Relaxed structures: K2PbClF6

Hydrostatic pressure was applied to K2PbClF6. The atoms and the lattice relaxed at each pressure.

K2PbClF6 (Fm-3m), unstable to distortion according to a learned potential, relaxed in PBEsol (Quantum ESPRESSO):
{"group": "Fm-3m", "cell": {"a": 9.427}, "sites": [["Cl", "4a", 0, 0, 0], ["F", "24e", 0, 0, 0.2791], ["K", "8c", 0.25, 0.25, 0.25], ["Pb", "4b", 0, 0, 0.5]]}

K2PbClF6 (Fm-3m), unstable to distortion according to a learned potential, relaxed in rev-vdW-DF2 (CP2K):
{"group": "Fm-3m", "cell": {"a": 9.524}, "sites": [["Cl", "4a", 0, 0, 0], ["F", "24e", 0, 0, 0.2774], ["K", "8c", 0.25, 0.25, 0.25], ["Pb", "4b", 0, 0, 0.5]]}

K2PbClF6 (Fm-3m), at 0.5 GPa, relaxed in r2SCAN (VASP):
{"group": "Fm-3m", "cell": {"a": 9.41}, "sites": [["Cl", "4a", 0, 0, 0], ["F", "24e", 0, 0, 0.2794], ["K", "8c", 0.25, 0.25, 0.25], ["Pb", "4b", 0, 0, 0.5]]}

K2PbClF6 (Fm-3m), at 0.5 GPa, relaxed in PBEsol (Quantum ESPRESSO):
{"group": "Fm-3m", "cell": {"a": 9.353}, "sites": [["Cl", "4a", 0, 0, 0], ["F", "24e", 0, 0, 0.2775], ["K", "8c", 0.25, 0.25, 0.25], ["Pb", "4b", 0, 0, 0.5]]}

K2PbClF6 (Fm-3m), at 0.5 GPa, relaxed in rev-vdW-DF2 (CP2K):
{"group": "Fm-3m", "cell": {"a": 9.456}, "sites": [["Cl", "4a", 0, 0, 0], ["F", "24e", 0, 0, 0.2761], ["K", "8c", 0.25, 0.25, 0.25], ["Pb", "4b", 0, 0, 0.5]]}

K2PbClF6 (Fm-3m), at 1 GPa, relaxed in r2SCAN (VASP):
{"group": "Fm-3m", "cell": {"a": 9.349}, "sites": [["Cl", "4a", 0, 0, 0], ["F", "24e", 0, 0, 0.2782], ["K", "8c", 0.25, 0.25, 0.25], ["Pb", "4b", 0, 0, 0.5]]}

K2PbClF6 (Fm-3m), at 1 GPa, relaxed in PBEsol (Quantum ESPRESSO):
{"group": "Fm-3m", "cell": {"a": 9.288}, "sites": [["Cl", "4a", 0, 0, 0], ["F", "24e", 0, 0, 0.276], ["K", "8c", 0.25, 0.25, 0.25], ["Pb", "4b", 0, 0, 0.5]]}

K2PbClF6 (Fm-3m), at 1 GPa, relaxed in rev-vdW-DF2 (CP2K):
{"group": "Fm-3m", "cell": {"a": 9.388}, "sites": [["Cl", "4a", 0, 0, 0], ["F", "24e", 0, 0, 0.2745], ["K", "8c", 0.25, 0.25, 0.25], ["Pb", "4b", 0, 0, 0.5]]}

K2PbClF6 (Fm-3m), at 2 GPa, relaxed in r2SCAN (VASP):
{"group": "Fm-3m", "cell": {"a": 9.246}, "sites": [["Cl", "4a", 0, 0, 0], ["F", "24e", 0, 0, 0.2761], ["K", "8c", 0.25, 0.25, 0.25], ["Pb", "4b", 0, 0, 0.5]]}

K2PbClF6 (Fm-3m), at 2 GPa, relaxed in PBEsol (Quantum ESPRESSO):
{"group": "Fm-3m", "cell": {"a": 9.186}, "sites": [["Cl", "4a", 0, 0, 0], ["F", "24e", 0, 0, 0.2738], ["K", "8c", 0.25, 0.25, 0.25], ["Pb", "4b", 0, 0, 0.5]]}

K2PbClF6 (Fm-3m), at 2 GPa, relaxed in rev-vdW-DF2 (CP2K):
{"group": "Fm-3m", "cell": {"a": 9.284}, "sites": [["Cl", "4a", 0, 0, 0], ["F", "24e", 0, 0, 0.2724], ["K", "8c", 0.25, 0.25, 0.25], ["Pb", "4b", 0, 0, 0.5]]}
